Relaxed structures: Cu2CdSiS4

Hydrostatic pressure was applied to Cu2CdSiS4. The atoms and the lattice relaxed at each pressure.

Cu2CdSiS4 (Pmn21), relaxed in AM05 (SIESTA):
{"group": "Pmn2_1", "cell": {"a": 7.598, "b": 6.438, "c": 6.221}, "sites": [["Cd", "2a", 0, 0.6517, 0.5038], ["Cu", "4b", 0.2478, 0.8242, 0.0005], ["S", "2a", 0, 0.2907, 0.6601], ["S", "2a", 0, 0.6444, 0.0973], ["S", "4b", 0.2262, 0.1578, 0.135], ["Si", "2a", 0, 0.3198, 0.0065]]}

Cu2CdSiS4 (Pmn21), at 2.5 GPa, relaxed in r2SCAN (our DFT code):
{"group": "Pmn2_1", "cell": {"a": 7.541, "b": 6.366, "c": 6.188}, "sites": [["Cd", "2a", 0, 0.6535, 0.5026], ["Cu", "4b", 0.2483, 0.8242, 0.9995], ["S", "2a", 0, 0.2904, 0.6635], ["S", "2a", 0, 0.6426, 0.096], ["S", "4b", 0.2245, 0.1587, 0.1354], ["Si", "2a", 0, 0.319, 0.0067]]}

Cu2CdSiS4 (Pmn21), at 2.5 GPa, relaxed in AM05 (SIESTA):
{"group": "Pmn2_1", "cell": {"a": 7.529, "b": 6.362, "c": 6.169}, "sites": [["Cd", "2a", 0, 0.652, 0.5035], ["Cu", "4b", 0.2478, 0.8238, 0], ["S", "2a", 0, 0.2896, 0.6598], ["S", "2a", 0, 0.6459, 0.0976], ["S", "4b", 0.2268, 0.1572, 0.1356], ["Si", "2a", 0, 0.3199, 0.0067]]}

Cu2CdSiS4 (Pmn21), at 5 GPa, relaxed in r2SCAN (our DFT code):
{"group": "Pmn2_1", "cell": {"a": 7.482, "b": 6.298, "c": 6.145}, "sites": [["Cd", "2a", 0, 0.6537, 0.5021], ["Cu", "4b", 0.2484, 0.8235, 0.999], ["S", "2a", 0, 0.2894, 0.6633], ["S", "2a", 0, 0.6442, 0.0962], ["S", "4b", 0.225, 0.1582, 0.1361], ["Si", "2a", 0, 0.319, 0.0069]]}

Cu2CdSiS4 (Pmn21), at 5 GPa, relaxed in AM05 (SIESTA):
{"group": "Pmn2_1", "cell": {"a": 7.466, "b": 6.296, "c": 6.125}, "sites": [["Cd", "2a", 0, 0.652, 0.5033], ["Cu", "4b", 0.2478, 0.8231, 0.9992], ["S", "2a", 0, 0.2886, 0.6598], ["S", "2a", 0, 0.6471, 0.0982], ["S", "4b", 0.2274, 0.1566, 0.136], ["Si", "2a", 0, 0.3199, 0.0069]]}

Cu2CdSiS4 (Pmn21), at 7.5 GPa, relaxed in r2SCAN (our DFT code):
{"group": "Pmn2_1", "cell": {"a": 7.428, "b": 6.237, "c": 6.107}, "sites": [["Cd", "2a", 0, 0.6536, 0.5017], ["Cu", "4b", 0.2485, 0.823, 0.9985], ["S", "2a", 0, 0.2884, 0.6633], ["S", "2a", 0, 0.6456, 0.0965], ["S", "4b", 0.2256, 0.1578, 0.1366], ["Si", "2a", 0, 0.3191, 0.0071]]}

Cu2CdSiS4 (Pmn21), at 7.5 GPa, relaxed in AM05 (SIESTA):
{"group": "Pmn2_1", "cell": {"a": 7.413, "b": 6.234, "c": 6.088}, "sites": [["Cd", "2a", 0, 0.6514, 0.5028], ["Cu", "4b", 0.2479, 0.8229, 0.9986], ["S", "2a", 0, 0.2871, 0.6601], ["S", "2a", 0, 0.6487, 0.0985], ["S", "4b", 0.228, 0.1566, 0.1365], ["Si", "2a", 0, 0.3202, 0.0071]]}

Cu2CdSiS4 (Pmn21), at 10 GPa, relaxed in r2SCAN (our DFT code):
{"group": "Pmn2_1", "cell": {"a": 7.38, "b": 6.18, "c": 6.075}, "sites": [["Cd", "2a", 0, 0.6533, 0.5012], ["Cu", "4b", 0.2488, 0.8223, 0.9979], ["S", "2a", 0, 0.2873, 0.6636], ["S", "2a", 0, 0.647, 0.0968], ["S", "4b", 0.2261, 0.1575, 0.137], ["Si", "2a", 0, 0.3192, 0.0073]]}

Cu2CdSiS4 (Pmn21), at 10 GPa, relaxed in PBEsol (our DFT code):
{"group": "Pmn2_1", "cell": {"a": 7.317, "b": 6.141, "c": 6.04}, "sites": [["Cd", "2a", 0, 0.6498, 0.5013], ["Cu", "4b", 0.2486, 0.8228, 0.9971], ["S", "2a", 0, 0.2851, 0.6619], ["S", "2a", 0, 0.6504, 0.0982], ["S", "4b", 0.2284, 0.1562, 0.1375], ["Si", "2a", 0, 0.3202, 0.0081]]}

Cu2CdSiS4 (Pmn21), at 10 GPa, relaxed in HSE06 (our DFT code):
{"group": "Pmn2_1", "cell": {"a": 7.397, "b": 6.225, "c": 6.088}, "sites": [["Cd", "2a", 0, 0.6532, 0.5032], ["Cu", "4b", 0.2479, 0.8214, 0.9978], ["S", "2a", 0, 0.2901, 0.6645], ["S", "2a", 0, 0.6425, 0.0993], ["S", "4b", 0.2258, 0.1582, 0.1344], ["Si", "2a", 0, 0.3187, 0.0073]]}

Cu2CdSiS4 (Pmn21), at 10 GPa, relaxed in AM05 (SIESTA):
{"group": "Pmn2_1", "cell": {"a": 7.366, "b": 6.173, "c": 6.057}, "sites": [["Cd", "2a", 0, 0.6506, 0.5025], ["Cu", "4b", 0.2481, 0.8224, 0.9978], ["S", "2a", 0, 0.2855, 0.6606], ["S", "2a", 0, 0.6503, 0.099], ["S", "4b", 0.2285, 0.1566, 0.1368], ["Si", "2a", 0, 0.3204, 0.0075]]}
